Computed properties of Rb2Pb2Cl3Br3 (P4mm)

This crystal was modelled from Cs2Sn2Cl3Br3 (P4mm; itself made from CsPbBr3 by substitution) by replacing Sn by Pb, then replacing Cs by Rb.

Method
GPAW relaxed the cell in PBEsol, with GPAW's PBE PAW data sets, plane waves to 550 eV, Gaussian smearing of 0.02 eV. That geometry also served for the hybrid HSE06@PBE (GPAW). A copy was also relaxed with the machine-learned potential PET-OMAD-S+D3(BJ).

Computing times, on virtual CPUs of a shared server
Method | k-points | One run
PBEsol (GPAW) | 4×4×2 | 3.9 min on 2 CPUs
TPSS (VASP) | 4×4×2 | not given
HSE06@PBE (GPAW) | 3×3×1 | 84 s on 4 CPUs
PET-OMAD-S+D3(BJ) | n/a | under 1 s on 1 CPU
One run is the wall time to compute the 10-atom cell from scratch, at fixed geometry with those k-points, plus any analysis of its bands, orbitals and charges, which differs between methods.

A machine-learned potential finds that this structure, once disturbed, distorts and gains at least 33 meV per atom. The HSE06@PBE k-mesh misses a band edge, which was reached by a step of 0.50 eV along the PBEsol bands. Spin-orbit coupling is left out of the properties listed below, though the crystal holds Pb. The formation energy's elemental references include the Br2 molecule.

Properties
Property | Method and value
Band gap (eV) | PBEsol gives 2.09, HSE06@PBE gives 2.94
Formation energy (eV/atom) | PBEsol gives −1.421, PET-OMAD-S+D3(BJ) gives −1.473
Volume per atom (Å³) | PBEsol gives 38.15, PET-OMAD-S+D3(BJ) gives 36.79
Harmonic-mean electron mass (m_e) | PBEsol gives 0.533

In PBEsol the gap is direct; the valence edge is mainly Br p and Pb s; the conduction edge is mainly Pb p.

Stability
At 0 K, PET-OMAD-S+D3(BJ) finds it unstable, with imaginary vibration at the zone centre (down to 27i cm⁻¹).

Structure
The crystal is tetragonal, P4mm (No. 99), with a = 5.719 Å, c = 11.663 Å. Its sites are Cl 2c (0, 1/2, 0.2584), 1b (1/2, 1/2, 0.0045); Br 2c (0, 1/2, 0.7982), 1b (1/2, 1/2, 0.4981); Pb 1b (1/2, 1/2, 0.2393), 1b (1/2, 1/2, 0.7533); Rb 1a (0, 0, 0.9714), 1a (0, 0, 0.4202).